Relaxed structures: Sc4TiN5

Films of Sc4TiN5 with (110) faces were cut to different thicknesses. Each has the bulk's composition, and bare surfaces. Indices refer to the conventional cell of the ordered crystal (I4/mmm). On the cubic axes of the simpler crystal in which Sc and Ti aren't told apart, (110) is of the type {100}. The in-plane lattice was held at the bulk's, and all atoms relaxed.

The (110) surface of Sc4TiN5 (I4/mmm), 4.4 Å film, relaxed in r2SCAN:
20
Lattice="4.4442 0 0 -2.2221 11.0816 0 0 0 15.2063" pbc="T T F"
N 2.222 2.111 6.53
Sc 0 2.182 6.514
N 0 4.417 6.535
Sc 2.222 4.418 6.541
Sc 0 6.663 6.541
N 2.222 6.665 6.535
Sc 2.222 8.899 6.514
N 0 8.97 6.53
N 0 0 6.562
Ti 2.222 0 6.685
Ti 0 0 8.521
N 2.222 0 8.644
N 0 2.111 8.677
Sc 2.222 2.182 8.692
Sc 0 4.418 8.665
N 2.222 4.417 8.671
N 0 6.665 8.671
Sc 2.222 6.663 8.665
Sc 0 8.899 8.692
N 2.222 8.97 8.677

The (110) surface of Sc4TiN5 (I4/mmm), 4.4 Å film, relaxed in PBEsol:
20
Lattice="4.4127 0 0 -2.2064 11 0 0 0 15.2063" pbc="T T F"
N 2.206 2.093 6.532
Sc 0 2.168 6.522
N 0 4.384 6.541
Sc 2.206 4.386 6.548
Sc 0 6.614 6.548
N 2.206 6.616 6.541
Sc 2.206 8.832 6.522
N 0 8.907 6.532
N 0 0 6.564
Ti 2.206 0 6.688
Ti 0 0 8.519
N 2.206 0 8.642
N 0 2.093 8.674
Sc 2.206 2.168 8.684
Sc 0 4.386 8.659
N 2.206 4.384 8.666
N 0 6.616 8.666
Sc 2.206 6.614 8.659
Sc 0 8.832 8.684
N 2.206 8.907 8.674

The (110) surface of Sc4TiN5 (I4/mmm), 6.6 Å film, relaxed in r2SCAN:
30
Lattice="4.4442 0 0 -2.2221 11.0816 0 0 0 17.4127" pbc="T T F"
N 2.222 2.086 6.498
Sc 0 2.159 6.518
N 0 4.423 6.485
Sc 2.222 4.432 6.512
Sc 0 6.65 6.512
N 2.222 6.659 6.485
Sc 2.222 8.922 6.518
N 0 8.995 6.498
N 0 0 6.592
Ti 2.222 0 6.726
Ti 0 0 8.706
N 2.222 0 8.706
N 0 2.153 8.706
Sc 2.222 2.214 8.706
Sc 0 4.415 8.706
N 2.222 4.421 8.706
N 0 6.66 8.706
Sc 2.222 6.667 8.706
Sc 0 8.868 8.706
N 2.222 8.929 8.706
Ti 2.222 0 10.686
N 0 0 10.821
N 2.222 2.086 10.914
Sc 0 2.159 10.894
N 0 4.423 10.928
Sc 2.222 4.432 10.901
Sc 0 6.65 10.901
N 2.222 6.659 10.928
Sc 2.222 8.922 10.894
N 0 8.995 10.914

The (110) surface of Sc4TiN5 (I4/mmm), 6.6 Å film, relaxed in PBEsol:
30
Lattice="4.4127 0 0 -2.2064 11 0 0 0 17.4127" pbc="T T F"
Sc 0 2.148 6.537
N 2.206 2.071 6.509
N 0 4.39 6.498
Sc 2.206 4.398 6.529
Sc 0 6.602 6.529
N 2.206 6.61 6.498
N 0 8.929 6.509
Sc 2.206 8.852 6.537
N 0 0 6.604
Ti 2.206 0 6.735
Ti 0 0 8.706
N 2.206 0 8.706
N 0 2.135 8.706
Sc 2.206 2.198 8.706
Sc 0 4.383 8.706
N 2.206 4.389 8.706
N 0 6.611 8.706
Sc 2.206 6.617 8.706
Sc 0 8.802 8.706
N 2.206 8.866 8.706
Ti 2.206 0 10.678
N 0 0 10.809
Sc 0 2.148 10.876
N 2.206 2.071 10.904
N 0 4.39 10.915
Sc 2.206 4.398 10.883
Sc 0 6.602 10.883
N 2.206 6.61 10.915
N 0 8.929 10.904
Sc 2.206 8.852 10.876

The (110) surface of Sc4TiN5 (I4/mmm), 8.8 Å film, relaxed in r2SCAN:
40
Lattice="4.4442 0 0 -2.2221 11.0816 0 0 0 19.619" pbc="T T F"
Sc 0 2.15 6.52
N 2.222 2.069 6.502
N 0 4.417 6.463
Sc 2.222 4.427 6.491
Sc 0 6.654 6.491
N 2.222 6.664 6.463
Sc 2.222 8.932 6.52
N 0 9.013 6.502
N 0 0 6.626
Ti 2.222 0 6.754
N 2.222 0 8.711
N 0 2.154 8.685
Sc 2.222 2.209 8.718
Sc 0 4.425 8.678
N 2.222 4.424 8.662
N 0 6.658 8.662
Sc 2.222 6.656 8.678
Sc 0 8.873 8.718
N 2.222 8.927 8.685
Ti 0 0 8.756
N 0 0 10.908
Ti 2.222 0 10.863
Sc 0 2.209 10.901
N 2.222 2.154 10.934
Sc 2.222 4.425 10.941
Sc 0 6.656 10.941
N 0 8.927 10.934
Sc 2.222 8.873 10.901
N 0 4.424 10.957
N 2.222 6.658 10.957
Ti 0 0 12.865
N 2.222 0 12.993
N 0 2.069 13.117
Sc 2.222 2.15 13.099
Sc 0 4.427 13.128
Sc 2.222 6.654 13.128
Sc 0 8.932 13.099
N 2.222 9.013 13.117
N 2.222 4.417 13.156
N 0 6.664 13.156

The (110) surface of Sc4TiN5 (I4/mmm), 8.8 Å film, relaxed in PBEsol:
40
Lattice="4.4127 0 0 -2.2064 11 0 0 0 19.619" pbc="T T F"
Sc 0 2.139 6.543
N 2.206 2.054 6.519
N 0 4.384 6.48
Sc 2.206 4.395 6.516
Sc 0 6.605 6.516
N 2.206 6.616 6.48
N 0 8.946 6.519
Sc 2.206 8.861 6.543
N 0 0 6.645
Ti 2.206 0 6.77
N 2.206 0 8.722
N 0 2.134 8.692
Sc 2.206 2.194 8.726
Sc 0 4.393 8.689
N 2.206 4.391 8.671
N 0 6.609 8.671
Sc 2.206 6.607 8.689
Sc 0 8.806 8.726
N 2.206 8.866 8.692
Ti 0 0 8.76
N 0 0 10.897
Ti 2.206 0 10.859
N 2.206 2.134 10.927
Sc 0 2.194 10.893
N 0 4.391 10.948
Sc 2.206 4.393 10.93
Sc 0 6.607 10.93
N 2.206 6.609 10.948
Sc 2.206 8.806 10.893
N 0 8.866 10.927
Ti 0 0 12.849
N 2.206 0 12.974
N 0 2.054 13.1
Sc 2.206 2.139 13.076
Sc 0 4.395 13.103
N 2.206 4.384 13.139
N 0 6.616 13.139
Sc 2.206 6.605 13.103
Sc 0 8.861 13.076
N 2.206 8.946 13.1
